Relaxed structures: CoNiAs2

Films of CoNiAs2 were cut with (10-10) or (11-20) faces. Each has the bulk's composition, and bare surfaces. The in-plane lattice was held at the bulk's, and all atoms relaxed.

The (10-10) surface of CoNiAs2 (P-3m1), 9.4 Å film, relaxed in PBE (VASP):
12
Lattice="3.6077 0 0 0 5.0185 0 0 0 21.3516" pbc="T T F"
As 0 1.247 6.64
Co 1.804 0.095 7.7
Ni 1.804 2.53 7.698
As 0 3.824 8.498
As 1.804 1.211 9.704
Co 0 0 10.676
Ni 0 2.509 10.676
As 1.804 3.808 11.647
As 0 1.194 12.854
Ni 1.804 2.489 13.654
Co 1.804 4.923 13.652
As 0 3.772 14.711

The (11-20) surface of CoNiAs2 (P-3m1), 9.0 Å film, relaxed in PBE (VASP):
20
Lattice="5.0185 0 0 0 6.2487 0 0 0 20.2327" pbc="T T F"
As 3.779 1.179 6.411
As 1.239 5.07 6.411
Ni 2.509 3.124 6.813
Co 0 3.124 6.864
Co 0 0 8.141
Ni 2.509 0 8.262
As 1.227 2.012 8.374
As 3.791 4.236 8.374
As 3.863 1.009 10.116
Co 0 3.124 10.116
Ni 2.509 3.124 10.116
As 1.155 5.24 10.116
As 1.227 2.012 11.858
As 3.791 4.236 11.858
Ni 2.509 0 11.971
Co 0 0 12.092
Co 0 3.124 13.369
Ni 2.509 3.124 13.42
As 3.779 1.179 13.822
As 1.239 5.07 13.822
